Crystal record: InGaAl3N5 (Imm2)

This crystal was built from InGaAl3As5 (Imm2; itself made from AlAs by substitution) by replacing As by N.

r2SCAN: meta-GGA DFT (VASP), gave the structure
HSE06: hybrid DFT (VASP), at the r2SCAN geometry

Computing times, on virtual CPUs of a shared Intel Xeon server
Method | k-points | One run
r2SCAN (VASP) | 7×7×7 | 3.8 min on 1 CPU
CAM-B3LYP (VASP) | 4×4×4 | 6.3 min on 16 CPUs
HSE06 (VASP) | 4×4×4 | 3.7 min on 16 CPUs
One run is the wall time to compute the 10-atom cell from scratch, at fixed geometry with those k-points, plus any analysis of its bands, orbitals and charges, which differs between methods.

The thermal expansion is from quasi-harmonic theory to first order, for the perfect crystal. Against 74 measured crystals, r2SCAN's mean coefficient was typically 10% off, and one time in ten 30% or more. PBEsol's was no worse, at 9% and 21%. The phonons were computed in supercells, with k-meshes of their own. The learned potential's expansion is only a rough guide: typically 10% off PBEsol's, and at times a third or more.

{"space_group": "Imm2 (No. 44)", "abc_angstrom": [3.191, 3.192, 22.657], "angles": [90, 90, 90], "sites": [["Al", "2a", 0, 0, 0.0051], ["Al", "2a", 0, 0, 0.5976], ["Al", "2a", 0, 0, 0.1903], ["Ga", "2a", 0, 0, 0.4091], ["N", "2b", 0, 0.5, 0.0512], ["N", "2b", 0.5, 0, 0.1439], ["N", "2b", 0, 0.5, 0.2356], ["N", "2b", 0.5, 0, 0.3599], ["N", "2b", 0, 0.5, 0.4593], ["In", "2a", 0, 0, 0.798]]}

Band gap (eV): r2SCAN gives 2.18, HSE06 gives 2.96
Formation energy (eV/atom): r2SCAN gives −1.114
Volume per atom (Å³): r2SCAN gives 11.54
Mean linear thermal expansion coefficient at 300 K (10⁻⁶/K): r2SCAN gives 2.98

In r2SCAN the gap is direct; the valence edge is mainly N p. CAM-B3LYP typically makes a semiconductor's gap 2.5 eV too wide. The hybrid CAM-B3LYP in the program VASP disagrees on the band gap, giving 6.83 eV.

At 0 K, r2SCAN finds no imaginary vibration at the zone centre.